Crystal record: ScMnFe4 (F-43m)

The starting structure is a calculated one from the Alexandria database (agm002314144).

Method
Our DFT code relaxed the cell in r2SCAN, with our DFT code's soft PAW datasets, plane waves to 500 eV, Gaussian smearing of 0.1 eV. A copy was also relaxed with PBEsol (our DFT code), the machine-learned potential MACE-MPA-0 and the hybrid HSE06 (our DFT code).

Computing times, on virtual CPUs of a shared AMD EPYC server
Method | k-points | One run
r2SCAN (our DFT code) | 10×10×10 | 92 s on 1 CPU
r2SCAN (VASP) | 10×10×10 | not given
PBEsol (our DFT code) | 10×10×10 | 57 s on 1 CPU
r2SCAN+rVV10 (our DFT code) | 10×10×10 | 61 s on 1 CPU
SCAN+rVV10 (VASP) | 10×10×10 | not given
HSE06 (our DFT code) | 10×10×10 | 2.3 min on 16 CPUs
MACE-MPA-0 | n/a | under 1 s on 1 CPU
PBEsol+DMFT (w2dynamics) | 8×8×8 | not given
One run is the wall time to compute the 6-atom cell from scratch, at fixed geometry with those k-points, plus any analysis of its bands, orbitals and charges, which differs between methods. DMFT's k-points and times are for primitive cells, which can have fewer atoms, and one run covers its bands and all the iterations of its loop.

r2SCAN tends to overstate a metal's moments. The formation energy's elemental references include antiferromagnetic fcc Mn. HSE06 tends to make a metal's bands too wide and its moments too large, so a GGA is often nearer to measurement. The density of states is a broadened average over interpolated bands, and can be 20% or more from the value at the Fermi level itself. Bulk ScMnFe4 was computed with parallel spins. At its relaxed geometry under PBEsol, the lower of two antiparallel starts ends about 45 meV per magnetic atom higher, and no other order was tried. That test may not hold for r2SCAN, which finds much larger moments.

Structure
The crystal is cubic (F-43m). Its primitive cell in POSCAR format:
ScMnFe4
1.0
0 3.476 3.476
3.476 0 3.476
3.476 3.476 0
Sc Mn Fe
1 1 4
Direct
0 0 0
0.75 0.75 0.75
0.3751 0.8748 0.3751
0.3751 0.3751 0.8748
0.3751 0.3751 0.3751
0.8748 0.3751 0.3751

Stability
At 0 K, PBEsol finds no imaginary vibration at the zone centre.

Properties
Formation energy (eV/atom): r2SCAN gives −0.025, PBEsol gives −0.068, MACE-MPA-0 gives −0.061, HSE06 gives 0.004
Bulk modulus (GPa): PBEsol gives 174, MACE-MPA-0 gives 128
Density of states within 0.4 eV of E_F (states/eV per atom): r2SCAN gives 1.12, PBEsol gives 1.04, HSE06 gives 0.60
Shear modulus (GPa): PBEsol gives 85, MACE-MPA-0 gives 67